Monoclinic CsNaZnO2 from first principles

CsNaZnO2 was modelled from KNaZnO2 (C2/c) by replacing K by Cs.

Method
The geometry is from HSE06 (our DFT code, 420 eV cutoff) under symmetry constraints. Values from r2SCAN (our DFT code), the machine-learned potential SevenNet-0 and r2SCAN+D3(BJ) (our DFT code) follow a separate relaxation.

Computing times, on virtual CPUs of a shared AMD EPYC server
Method | k-points | One run
HSE06 (our DFT code) | 5×5×6 | 41 s on 4 CPUs
r2SCAN (our DFT code) | 5×5×6 | 50 s on 1 CPU
r2SCAN+D3(BJ) (our DFT code) | 5×5×6 | 26 s on 1 CPU
DD-r2SCANH (VASP) | 3×3×3 | not given
SevenNet-0 | n/a | under 1 s on 1 CPU
One run is the wall time to compute the 10-atom cell from scratch, at fixed geometry with those k-points, plus any analysis of its bands, orbitals and charges, which differs between methods. One run of DD-r2SCANH (VASP) leaves out the run for its permittivity.

Structure
The crystal is monoclinic (C2/c). Its primitive cell in POSCAR format:
CsNaZnO2
1.0
3.282 -5.1856 0.1223
3.282 5.1856 0.1223
-2.9367 0 4.8005
O Na Cs Zn
4 2 2 2
Direct
0.7716 0.5619 0.0884
0.2284 0.4381 0.9116
0.4381 0.2284 0.4116
0.5619 0.7716 0.5884
0.2379 0.7621 0.25
0.7621 0.2379 0.75
0.8768 0.1232 0.25
0.1232 0.8768 0.75
0.5097 0.4903 0.25
0.4903 0.5097 0.75

Stability
At 0 K, HSE06 finds no imaginary vibration at the zone centre.

Properties
Property | HSE06 | r2SCAN | SevenNet-0 | r2SCAN+D3(BJ)
Band gap (eV) | 3.74 | 2.86 | n/a | 2.94
Formation energy (eV/atom) | −1.336 | −1.501 | −1.351 | −1.544
Volume per atom (Å³) | 16.71 | 16.53 | 17.38 | 16.24
Mean static permittivity | n/a | n/a | n/a | 10.5
Bulk modulus (GPa) | n/a | n/a | 50 | n/a
Harmonic-mean electron mass (m_e) | n/a | 0.337 | n/a | 0.339
Harmonic-mean hole mass (m_e) | n/a | 1.81 | n/a | 1.82

In HSE06 the gap is direct. The hybrid DD-r2SCANH in the program VASP disagrees on the band gap, giving 5.16 eV.